Orthorhombic RePt5 from first principles

RePt5 was modelled from MnPt5 (Cmmm) by replacing Mn by Re.

Structure relaxed by r2SCAN in a DFT program. Relaxed separately: the hybrid HSE06, PBEsol and the machine-learned potential PET-OMat-S.

Computing times, on virtual CPUs of a shared AMD EPYC server
Method | k-points | One run
r2SCAN | 10×10×9 | 73 s on 1 CPU
PBEsol | 10×10×9 | 52 s on 1 CPU
r2SCAN (second run) | 10×10×9 | 53 s on 1 CPU
HSE06 | 8×8×7 | 52 s on 6 CPUs
PET-OMat-S | n/a | under 1 s on 1 CPU
One run is the wall time to compute the 6-atom cell from scratch, at fixed geometry with those k-points, plus any analysis of its bands, orbitals and charges, which differs between methods.

HSE06 tends to make a metal's bands too wide and its moments too large, so a GGA is often nearer to measurement. The density of states is a broadened average over interpolated bands, and can be 20% or more from the value at the Fermi level itself.

Formation energy (eV/atom): r2SCAN gives −0.030, HSE06 gives −0.051, PBEsol gives −0.045, PET-OMat-S gives −0.044
Volume per atom (Å³): r2SCAN gives 15.13, HSE06 gives 14.97, PBEsol gives 14.90, PET-OMat-S gives 15.47
Bulk modulus (GPa): PBEsol gives 303, PET-OMat-S gives 253
Density of states at E_F (states/eV per atom): r2SCAN gives 1.01, HSE06 gives 0.78, PBEsol gives 1.05
Shear modulus (GPa): PBEsol gives 112, PET-OMat-S gives 87
Debye temperature from elasticity (K): PBEsol gives 309, PET-OMat-S gives 275
Highest phonon at Γ (cm⁻¹): r2SCAN gives 188, HSE06 gives 195, PBEsol gives 192, PET-OMat-S gives 177

It has no band gap in r2SCAN, and the states at the Fermi level are mainly Pt d and Re d. It has none in HSE06 either.

At 0 K, r2SCAN finds no imaginary vibration at the zone centre.

The crystal is orthorhombic (Cmmm). Its primitive cell in extended XYZ format, in Å:
6
Lattice="0 1.9497 -5.9321 0 1.9497 5.9321 3.925 0 0" pbc="T T T"
Re 0 0 0
Pt 1.962 1.95 0
Pt 0 1.95 -1.89
Pt 0 1.95 1.89
Pt 1.962 1.95 -3.995
Pt 1.962 1.95 3.995